Relaxed structures: LiScNiSi

Biaxial strain was applied to LiScNiSi in the (001) plane. Positive strain is tensile. The atoms and the rest of the lattice relaxed, so that the only stress is the imposed one.

LiScNiSi (F-43m), relaxed in rev-vdW-DF2 (VASP):
{"group": "F-43m", "cell": {"a": 5.947}, "sites": [["Li", "4a", 0, 0, 0], ["Ni", "4b", 0, 0, 0.5], ["Sc", "4c", 0.25, 0.25, 0.25], ["Si", "4d", 0.25, 0.25, 0.75]]}

LiScNiSi (F-43m), relaxed in BLYP (SIESTA):
{"group": "F-43m", "cell": {"a": 6.035}, "sites": [["Li", "4a", 0, 0, 0], ["Ni", "4b", 0, 0, 0.5], ["Sc", "4d", 0.25, 0.25, 0.75], ["Si", "4c", 0.25, 0.25, 0.25]]}

LiScNiSi (F-43m), -1.2% biaxial strain in the (001) plane, relaxed in HSE06 (our DFT code):
{"group": "I-4m2", "cell": {"a": 4.148, "c": 5.992}, "sites": [["Li", "2a", 0, 0, 0], ["Ni", "2b", 0, 0, 0.5], ["Sc", "2d", 0, 0.5, 0.75], ["Si", "2c", 0, 0.5, 0.25]]}

LiScNiSi (F-43m), -1.2% biaxial strain in the (001) plane, relaxed in PBEsol (GPAW):
{"group": "I-4m2", "cell": {"a": 4.134, "c": 5.973}, "sites": [["Li", "2a", 0, 0, 0], ["Ni", "2b", 0, 0, 0.5], ["Sc", "2d", 0, 0.5, 0.75], ["Si", "2c", 0, 0.5, 0.25]]}

LiScNiSi (F-43m), -1.2% biaxial strain in the (001) plane, relaxed in r2SCAN (our DFT code):
{"group": "I-4m2", "cell": {"a": 4.149, "c": 5.991}, "sites": [["Li", "2a", 0, 0, 0], ["Ni", "2b", 0, 0, 0.5], ["Sc", "2d", 0, 0.5, 0.75], ["Si", "2c", 0, 0.5, 0.25]]}

LiScNiSi (F-43m), -1.2% biaxial strain in the (001) plane, relaxed in rev-vdW-DF2 (VASP):
{"group": "I-4m2", "cell": {"a": 4.155, "c": 6.005}, "sites": [["Li", "2a", 0, 0, 0], ["Ni", "2b", 0, 0, 0.5], ["Sc", "2d", 0, 0.5, 0.75], ["Si", "2c", 0, 0.5, 0.25]]}

LiScNiSi (F-43m), -1.2% biaxial strain in the (001) plane, relaxed in BLYP (SIESTA):
{"group": "I-4m2", "cell": {"a": 4.217, "c": 6.097}, "sites": [["Li", "2a", 0, 0, 0], ["Ni", "2b", 0, 0, 0.5], ["Sc", "2d", 0, 0.5, 0.75], ["Si", "2c", 0, 0.5, 0.25]]}

LiScNiSi (F-43m), +1.2% biaxial strain in the (001) plane, relaxed in HSE06 (our DFT code):
{"group": "I-4m2", "cell": {"a": 4.249, "c": 5.887}, "sites": [["Li", "2a", 0, 0, 0], ["Ni", "2b", 0, 0, 0.5], ["Sc", "2d", 0, 0.5, 0.75], ["Si", "2c", 0, 0.5, 0.25]]}

LiScNiSi (F-43m), +1.2% biaxial strain in the (001) plane, relaxed in PBEsol (GPAW):
{"group": "I-4m2", "cell": {"a": 4.234, "c": 5.866}, "sites": [["Li", "2a", 0, 0, 0], ["Ni", "2b", 0, 0, 0.5], ["Sc", "2d", 0, 0.5, 0.75], ["Si", "2c", 0, 0.5, 0.25]]}

LiScNiSi (F-43m), +1.2% biaxial strain in the (001) plane, relaxed in r2SCAN (our DFT code):
{"group": "I-4m2", "cell": {"a": 4.249, "c": 5.89}, "sites": [["Li", "2a", 0, 0, 0], ["Ni", "2b", 0, 0, 0.5], ["Sc", "2d", 0, 0.5, 0.75], ["Si", "2c", 0, 0.5, 0.25]]}

LiScNiSi (F-43m), +1.2% biaxial strain in the (001) plane, relaxed in rev-vdW-DF2 (VASP):
{"group": "I-4m2", "cell": {"a": 4.255, "c": 5.894}, "sites": [["Li", "2a", 0, 0, 0], ["Ni", "2b", 0, 0, 0.5], ["Sc", "2d", 0, 0.5, 0.75], ["Si", "2c", 0, 0.5, 0.25]]}

LiScNiSi (F-43m), +1.2% biaxial strain in the (001) plane, relaxed in BLYP (SIESTA):
{"group": "I-4m2", "cell": {"a": 4.319, "c": 5.973}, "sites": [["Li", "2a", 0, 0, 0], ["Ni", "2b", 0, 0, 0.5], ["Sc", "2d", 0, 0.5, 0.75], ["Si", "2c", 0, 0.5, 0.25]]}

LiScNiSi (F-43m), +2.4% biaxial strain in the (001) plane, relaxed in HSE06 (our DFT code):
{"group": "I-4m2", "cell": {"a": 4.299, "c": 5.84}, "sites": [["Li", "2a", 0, 0, 0], ["Ni", "2b", 0, 0, 0.5], ["Sc", "2d", 0, 0.5, 0.75], ["Si", "2c", 0, 0.5, 0.25]]}

LiScNiSi (F-43m), +2.4% biaxial strain in the (001) plane, relaxed in PBEsol (GPAW):
{"group": "I-4m2", "cell": {"a": 4.285, "c": 5.819}, "sites": [["Li", "2a", 0, 0, 0], ["Ni", "2b", 0, 0, 0.5], ["Sc", "2d", 0, 0.5, 0.75], ["Si", "2c", 0, 0.5, 0.25]]}

LiScNiSi (F-43m), +2.4% biaxial strain in the (001) plane, relaxed in r2SCAN (our DFT code):
{"group": "I-4m2", "cell": {"a": 4.3, "c": 5.845}, "sites": [["Li", "2a", 0, 0, 0], ["Ni", "2b", 0, 0, 0.5], ["Sc", "2c", 0, 0.5, 0.25], ["Si", "2d", 0, 0.5, 0.75]]}

LiScNiSi (F-43m), +2.4% biaxial strain in the (001) plane, relaxed in rev-vdW-DF2 (VASP):
{"group": "I-4m2", "cell": {"a": 4.306, "c": 5.845}, "sites": [["Li", "2a", 0, 0, 0], ["Ni", "2b", 0, 0, 0.5], ["Sc", "2d", 0, 0.5, 0.75], ["Si", "2c", 0, 0.5, 0.25]]}

LiScNiSi (F-43m), +2.4% biaxial strain in the (001) plane, relaxed in BLYP (SIESTA):
{"group": "I-4m2", "cell": {"a": 4.37, "c": 5.922}, "sites": [["Li", "2a", 0, 0, 0], ["Ni", "2b", 0, 0, 0.5], ["Sc", "2d", 0, 0.5, 0.75], ["Si", "2c", 0, 0.5, 0.25]]}

LiScNiSi (F-43m), +2.4% biaxial strain in the (001) plane, other dimensions held, relaxed in HSE06 (our DFT code):
{"group": "I-4m2", "cell": {"a": 4.299, "c": 5.937}, "sites": [["Li", "2a", 0, 0, 0], ["Ni", "2b", 0, 0, 0.5], ["Sc", "2d", 0, 0.5, 0.75], ["Si", "2c", 0, 0.5, 0.25]]}

LiScNiSi (F-43m), +2.4% biaxial strain in the (001) plane, other dimensions held, relaxed in PBEsol (GPAW):
{"group": "I-4m2", "cell": {"a": 4.285, "c": 5.917}, "sites": [["Li", "2a", 0, 0, 0], ["Ni", "2b", 0, 0, 0.5], ["Sc", "2d", 0, 0.5, 0.75], ["Si", "2c", 0, 0.5, 0.25]]}

LiScNiSi (F-43m), +2.4% biaxial strain in the (001) plane, other dimensions held, relaxed in r2SCAN (our DFT code):
{"group": "I-4m2", "cell": {"a": 4.3, "c": 5.938}, "sites": [["Li", "2a", 0, 0, 0], ["Ni", "2b", 0, 0, 0.5], ["Sc", "2c", 0, 0.5, 0.25], ["Si", "2d", 0, 0.5, 0.75]]}

LiScNiSi (F-43m), +2.4% biaxial strain in the (001) plane, other dimensions held, relaxed in rev-vdW-DF2 (VASP):
{"group": "I-4m2", "cell": {"a": 4.306, "c": 5.947}, "sites": [["Li", "2a", 0, 0, 0], ["Ni", "2b", 0, 0, 0.5], ["Sc", "2d", 0, 0.5, 0.75], ["Si", "2c", 0, 0.5, 0.25]]}

LiScNiSi (F-43m), +2.4% biaxial strain in the (001) plane, other dimensions held, relaxed in BLYP (SIESTA):
{"group": "I-4m2", "cell": {"a": 4.37, "c": 6.036}, "sites": [["Li", "2a", 0, 0, 0], ["Ni", "2b", 0, 0, 0.5], ["Sc", "2d", 0, 0.5, 0.75], ["Si", "2c", 0, 0.5, 0.25]]}
